Computed properties of Rh2Co2NiPtAl6 (Imm2)

Rh2Co2NiPtAl6 was modelled from RhCoNiAl3 (Immm; itself made from NiAl by substitution) by replacing 50% of the Ni by Pt in an ordered pattern.

How was it computed?
PBEsol: plane-wave DFT (GPAW), gave the structure
PET-OMat-S: machine-learned potential, relaxed for itself
r2SCAN: meta-GGA DFT (VASP), at the PBEsol geometry

Computing times, on virtual CPUs of a shared Intel Xeon server
Method | k-points | One run
PBEsol (GPAW) | 8×8×8 | 28 min on 8 CPUs
r2SCAN (VASP) | 8×8×8 | not given
PET-OMat-S | n/a | under 1 s on 1 CPU
One run is the wall time to compute the 12-atom cell from scratch, at fixed geometry with those k-points, plus any analysis of its bands, orbitals and charges, which differs between methods.

The spins were started parallel, and another order may lie lower.

What does the calculation predict?
Property | PBEsol | PET-OMat-S | r2SCAN
Formation energy (eV/atom) | −0.789 | −0.798 | n/a
Spin moment per atom (μB) | 0.12 | n/a | 0.21
Volume per atom (Å³) | 12.64 | 12.92 | n/a
Bulk modulus (GPa) | n/a | 173 | n/a

It has no band gap in PBEsol, and the states at the Fermi level are mainly Co d and Rh d.

What is known of its stability?
At 0 K, PET-OMat-S finds no imaginary vibration in a supercell of 48 atoms. Its PBEsol energy of mixing from RhCoNiAl3 and RhCoPtAl3 in the Immm structure is +7 meV/atom.

Where are the atoms?
data_Rh2Co2NiPtAl6
_symmetry_space_group_name_H-M 'Imm2'
_symmetry_Int_Tables_number 44
_cell_length_a 4.143
_cell_length_b 5.897
_cell_length_c 12.42
_cell_angle_alpha 90
_cell_angle_beta 90
_cell_angle_gamma 90
loop_
_atom_site_label
_atom_site_fract_x
_atom_site_fract_y
_atom_site_fract_z
Al1 0 0.24 0.1581
Al2 0 0.2514 0.5039
Al3 0 0.2586 0.8381
Co1 0 0.5 0.0015
Co2 0 0 0.9966
Pt1 0 0.5 0.3318
Ni1 0.5 0 0.1685
Rh1 0 0 0.3333
Rh2 0 0 0.6683